Computed properties of Nb2MoAu (Fm-3m)

This crystal was modelled from Ti2MoAu (Fm-3m) by replacing Ti by Nb.

Method
The geometry is from r2SCAN (our DFT code, 500 eV cutoff) under symmetry constraints. Values from the hybrid HSE06 (our DFT code) follow a separate relaxation.

Computing times, on virtual CPUs of a shared AMD EPYC server
Method | k-points | One run
r2SCAN (our DFT code) | 10×10×10 | 12 s on 1 CPU
r2SCAN-L (VASP) | 10×10×10 | not given
MS2 (GPAW) | 10×10×10 | not given
HSE06 (our DFT code) | 8×8×8 | 25 s on 4 CPUs
One run is the wall time to compute the 4-atom cell from scratch, at fixed geometry with those k-points, plus any analysis of its bands, orbitals and charges, which differs between methods.

A machine-learned potential finds that this structure, once disturbed, distorts and gains at least 49 meV per atom. The plasma energy is the unscreened one, from the bands' slopes on the Fermi surface, which was sampled on a fine grid of its own, and not on the k-mesh. It is not the plasmon's energy, which is shifted by transitions between bands. Among metals that have been measured, Drude fits to optical data mostly come within 10% of such values for simple and noble metals. They are up to about 40% lower for transition metals and their compounds, and lower still for strongly correlated ones. Spin-orbit coupling can matter with Au: in tests on metals with 5d elements, it lowered the plasma energy by 5% typically and 17% at most. The product ρλ of resistivity and mean free path follows from the Fermi surface alone, which was sampled on a fine grid of its own, and not on the k-mesh. It assumes one mean free path λ for all electrons, and gives neither ρ nor λ by itself. The smaller it is, the less resistivity a thin film's or wire's surfaces add. As a guide to real films it is rough: among metals that have been measured, fits to resistivity against thickness match it for some, and are larger for most, at times tenfold. Spin-orbit coupling can matter with Au: in tests on W and Pt, it raised ρλ by 10 to 25%. HSE06 tends to make a metal's bands too wide and its moments too large, so a GGA is often nearer to measurement.

Structure
The crystal is cubic (Fm-3m). Its primitive cell in extended XYZ format, in Å:
4
Lattice="0 3.2581 3.2581 3.2581 0 3.2581 3.2581 3.2581 0" pbc="T T T"
Nb 1.629 1.629 1.629
Nb 4.887 4.887 4.887
Mo 0 0 0
Au 3.258 3.258 3.258

Stability
At 0 K, PBEsol in our DFT code finds it unstable against strain, though HSE06 finds no imaginary vibration at the zone centre. In r2SCAN it is unstable against its elements.

Properties
Property | Method and value
Formation energy (eV/atom) | r2SCAN gives 0.056, HSE06 gives 0.074
Volume per atom (Å³) | r2SCAN gives 17.29, HSE06 gives 17.10
Drude plasma energy (mean over directions), in eV | r2SCAN gives 4.64
Resistivity times mean free path, ρλ (mean over directions), in 10⁻¹⁶ Ω m² | r2SCAN gives 9.81

It has no band gap in r2SCAN, and the states at the Fermi level are mainly Nb d. It has none in HSE06 either.